Relaxed structures: ZnCd5Te6

In ZnCd5Te6, every Cd atom was replaced by Mg or Hg. Each began in the structure of ZnCd5Te6, and the atoms and the lattice relaxed within its symmetry.

Mg5ZnTe6 (P31m), held on the lattice of ZnCd5Te6, relaxed in r2SCAN (VASP):
{"group": "P31m", "cell": {"a": 7.927, "c": 7.512}, "sites": [["Mg", "2b", "1/3", "2/3", 0.5005], ["Mg", "3c", 0, 0.3292, 0], ["Te", "1a", 0, 0, 0.8594], ["Te", "2b", "1/3", "2/3", 0.8774], ["Te", "3c", 0, 0.3206, 0.3784], ["Zn", "1a", 0, 0, 0.4999]]}

Mg5ZnTe6 (P31m), held on the lattice of ZnCd5Te6, relaxed in PBEsol (GPAW):
{"group": "P31m", "cell": {"a": 7.823, "c": 7.417}, "sites": [["Mg", "2b", "1/3", "2/3", 0.4997], ["Mg", "3c", 0, 0.3286, 0.0005], ["Te", "1a", 0, 0, 0.857], ["Te", "2b", "1/3", "2/3", 0.8774], ["Te", "3c", 0, 0.3187, 0.3791], ["Zn", "1a", 0, 0, 0.4999]]}
